Orthorhombic ZrRuRhZn from first principles

The starting structure is a calculated one from the Alexandria database (agm005188387).

The DFT code relaxed the cell in r2SCAN, with the DFT code's soft PAW datasets, plane waves to 500 eV, Gaussian smearing of 0.1 eV. A copy was also relaxed with the hybrid HSE06.

Computing times, on virtual CPUs of a shared AMD EPYC server
Method | k-points | One run
r2SCAN | 11×9×9 | 50 s on 1 CPU
r2SCAN+rVV10 | 11×9×9 | 32 s on 1 CPU
HSE06 | 9×7×7 | 60 s on 2 CPUs
HISS | 9×7×7 | 60 s on 2 CPUs
One run is the wall time to compute the 4-atom cell from scratch, at fixed geometry with those k-points, plus any analysis of its bands, orbitals and charges, which differs between methods.

The plasma energy is the unscreened one, from the bands' slopes on the Fermi surface, which was sampled on a fine grid of its own, and not on the k-mesh. It is not the plasmon's energy, which is shifted by transitions between bands. Among metals that have been measured, Drude fits to optical data mostly come within 10% of such values for simple and noble metals. They are up to about 40% lower for transition metals and their compounds, and lower still for strongly correlated ones. The mean over directions is a root mean square. The resistivity is only the part that phonons cause in a perfect, ordered crystal, by the Boltzmann equation with harmonic phonons and no thermal expansion. In tests, half of 74 compounds measured 1.1 to 2 times r2SCAN's value, or 1.2 to 2.1 times PBEsol's, in part from their defects. A quarter measured more, carbides often several times as much, and a few about a third less than was computed. The mean over directions is the inverse of the mean conductivity, and is near a polycrystal's value. HSE06 tends to make a metal's bands too wide and its moments too large, so a GGA is often nearer to measurement.

The crystal is orthorhombic, Pmmm (No. 47), with a = 3.348 Å, b = 4.251 Å, c = 4.270 Å. Its sites are Zn 1g (0, 1/2, 1/2); Zr 1a (0, 0, 0); Ru 1f (1/2, 1/2, 0); Rh 1d (1/2, 0, 1/2).

At 0 K, r2SCAN finds no imaginary vibration in a supercell of 144 atoms.

Property | Method and value
Formation energy (eV/atom) | r2SCAN gives −0.606, HSE06 gives −0.730
Volume per atom (Å³) | r2SCAN gives 15.19, HSE06 gives 15.12
Resistivity from phonons at 300 K (mean over directions), in μΩ cm | r2SCAN gives 17.9
Drude plasma energy (mean over directions), in eV | r2SCAN gives 4.66

It has no band gap in r2SCAN. It has none in HSE06 or HISS either.